Relaxed structures: HfSTe

Shear strain was applied to HfSTe between [001] and [010]. The strain is the decrease of the right angle between them, in hundredths of a radian. Indices refer to the conventional cell of the ordered crystal (Aem2). Only the atoms relaxed in the strained cells.

HfSTe (Aem2), unstable to distortion according to a learned potential, relaxed in r2SCAN+D3(BJ) (VASP):
{"group": "Aem2", "cell": {"a": 12.995, "b": 3.8, "c": 6.554}, "sites": [["Hf", "4c", 0.2192, 0.25, 0.4999], ["S", "4c", 0.1208, 0.25, 0.8331], ["Te", "4c", 0.363, 0.25, 0.1656]]}

HfSTe (Aem2), unstable to distortion according to a learned potential, relaxed in rev-vdW-DF2 (VASP):
{"group": "Aem2", "cell": {"a": 12.971, "b": 3.781, "c": 6.517}, "sites": [["Hf", "4c", 0.2189, 0.25, 0.5], ["S", "4c", 0.1187, 0.25, 0.8331], ["Te", "4c", 0.3658, 0.25, 0.1655]]}

HfSTe (Aem2), +2.25% shear strain between [001] and [010], relaxed in r2SCAN+D3(BJ) (VASP):
{"group": "Pc", "cell": {"a": 3.751, "b": 12.994, "c": 3.8, "beta": 119.14}, "sites": [["Hf", "2a", 0.0001, 0.2192, 0.2507], ["S", "2a", 0.3339, 0.1208, 0.9137], ["Te", "2a", 0.6688, 0.3632, 0.5871]]}

HfSTe (Aem2), +2.25% shear strain between [001] and [010], relaxed in rev-vdW-DF2 (VASP):
{"group": "Pc", "cell": {"a": 3.73, "b": 12.971, "c": 3.781, "beta": 119.15}, "sites": [["Hf", "2a", 0.9999, 0.2189, 0.2506], ["S", "2a", 0.3338, 0.1187, 0.9132], ["Te", "2a", 0.6691, 0.3659, 0.5876]]}

HfSTe (Aem2), +4.5% shear strain between [001] and [010], relaxed in r2SCAN+D3(BJ) (VASP):
{"group": "Pc", "cell": {"a": 3.714, "b": 12.994, "c": 3.801, "beta": 118.16}, "sites": [["Hf", "2a", 0.9998, 0.2189, 0.251], ["S", "2a", 0.3342, 0.1206, 0.9105], ["Te", "2a", 0.6688, 0.363, 0.5899]]}

HfSTe (Aem2), +4.5% shear strain between [001] and [010], relaxed in rev-vdW-DF2 (VASP):
{"group": "Pc", "cell": {"a": 3.694, "b": 12.971, "c": 3.782, "beta": 118.18}, "sites": [["Hf", "2a", 0.9993, 0.2188, 0.2509], ["S", "2a", 0.3341, 0.1186, 0.9096], ["Te", "2a", 0.6693, 0.366, 0.5909]]}

HfSTe (Aem2), +6.75% shear strain between [001] and [010], relaxed in r2SCAN+D3(BJ) (VASP):
{"group": "Pc", "cell": {"a": 3.677, "b": 12.994, "c": 3.802, "beta": 117.18}, "sites": [["Hf", "2a", 0.9994, 0.2189, 0.2515], ["S", "2a", 0.3347, 0.1206, 0.9074], ["Te", "2a", 0.6687, 0.3631, 0.5925]]}

HfSTe (Aem2), +6.75% shear strain between [001] and [010], relaxed in rev-vdW-DF2 (VASP):
{"group": "Pc", "cell": {"a": 3.657, "b": 12.971, "c": 3.783, "beta": 117.2}, "sites": [["Hf", "2a", 0.9987, 0.2187, 0.2515], ["S", "2a", 0.3346, 0.1185, 0.906], ["Te", "2a", 0.6695, 0.366, 0.594]]}
